Computed properties of Be3ZnSSe3 (R3m)

This crystal was derived from Cd3ZnSSe3 (R3m; itself made from Cd3ZnSe4 by substitution) by replacing Cd by Be.

Method
Our DFT code relaxed the cell in PBE, with our DFT code's soft PAW datasets, plane waves to 420 eV, Gaussian smearing of 0.02 eV. That geometry also served for the hybrid PBEsol0 (our DFT code). A copy was also relaxed with the machine-learned potential PET-OMat-S.

Computing times, on virtual CPUs of a shared Intel Xeon (Granite Rapids) server
Method | k-points | One run
PBE (our DFT code) | 5×5×5 | 34 s on 1 CPU
revTPSS (VASP) | 5×5×5 | not given
PBEsol0 (our DFT code) | 3×3×3 | 54 s on 1 CPU
PET-OMat-S | n/a | under 1 s on 1 CPU
One run is the wall time to compute the 8-atom cell from scratch, at fixed geometry with those k-points, plus any analysis of its bands, orbitals and charges, which differs between methods.

The formation energy's elemental references include the S8 molecule.

Structure
The crystal is trigonal (R3m). Its primitive cell in POSCAR format:
Be3ZnSSe3
1.0
3.7057 2.1395 3.0339
-3.7057 2.1395 3.0339
0 -4.279 3.0339
S Zn Se Be
1 1 3 3
Direct
0.7363 0.7363 0.7363
0.9927 0.9927 0.9927
0.738 0.2633 0.2633
0.2633 0.738 0.2633
0.2633 0.2633 0.738
0.9926 0.5069 0.5069
0.5069 0.9926 0.5069
0.5069 0.5069 0.9926

Be has 1 S at 2.17 and 3 Se at 2.25 to 2.26 Å; Zn has 1 S at 2.33 and 3 Se at 2.41 Å.

Properties
Property | Method and value
Band gap (eV) | PBE gives 2.64, PBEsol0 gives 4.08
Formation energy (eV/atom) | PBE gives −0.796, PET-OMat-S gives −0.803
Volume per atom (Å³) | PBE gives 18.04, PET-OMat-S gives 18.07
Mean static permittivity | PBE gives 8.5
Bulk modulus (GPa) | PBE gives 74, PET-OMat-S gives 72
Harmonic-mean electron mass (m_e) | PBE gives 0.420
Harmonic-mean hole mass (m_e) | PBE gives 0.40
Long-wavelength refractive index | PBE gives 2.47

In PBE the gap is direct; the valence edge is mainly Se p; the conduction edge is mainly Se s, Zn d and Se p.

Stability
At 0 K, PBE finds no imaginary vibration at the zone centre.